Relaxed structures: BiSbTe3

Biaxial strain was applied to a sheet of BiSbTe3 in its plane. Positive strain is tensile. Only the atoms relaxed in the strained cells.

A sheet of BiSbTe3, -0.75% biaxial strain in its plane, relaxed in PBEsol (VASP):
10
Lattice="0 4.2541 0 -7.3973 0 0 0 0 20.5126" pbc="T T F"
Te -5.01 0 6.546
Te -1.139 2.127 6.493
Bi -2.458 0 8.21
Sb -6.174 2.127 8.273
Te 0 0 10.256
Te -3.699 2.127 10.256
Sb -1.224 2.127 12.239
Bi -4.939 0 12.302
Te -2.388 0 13.966
Te -6.259 2.127 14.02
